Relaxed structures: Ta2NbN3

In Ta2NbN3, every Nb atom was replaced by V, Zr or Hf. Each began in the structure of Ta2NbN3, and the atoms and the lattice relaxed within its symmetry.

Ta2VN3 (P-6m2), relaxed in PBEsol (Quantum ESPRESSO):
{"group": "P-6m2", "cell": {"a": 2.852, "c": 16.904}, "sites": [["N", "1c", "1/3", "2/3", 0], ["N", "1f", "2/3", "1/3", 0.5], ["N", "2h", "1/3", "2/3", 0.326], ["N", "2i", "2/3", "1/3", 0.1522], ["Ta", "2g", 0, 0, 0.2385], ["Ta", "2g", 0, 0, 0.4129], ["V", "2g", 0, 0, 0.0756]]}

Ta2HfN3 (P-6m2), held on the lattice of Ta2NbN3, relaxed in PBEsol (Quantum ESPRESSO):
{"group": "P-6m2", "cell": {"a": 2.895, "c": 17.529}, "sites": [["Hf", "2g", 0, 0, 0.0835], ["N", "1c", "1/3", "2/3", 0], ["N", "1f", "2/3", "1/3", 0.5], ["N", "2h", "1/3", "2/3", 0.3345], ["N", "2i", "2/3", "1/3", 0.1703], ["Ta", "2g", 0, 0, 0.2505], ["Ta", "2g", 0, 0, 0.4169]]}
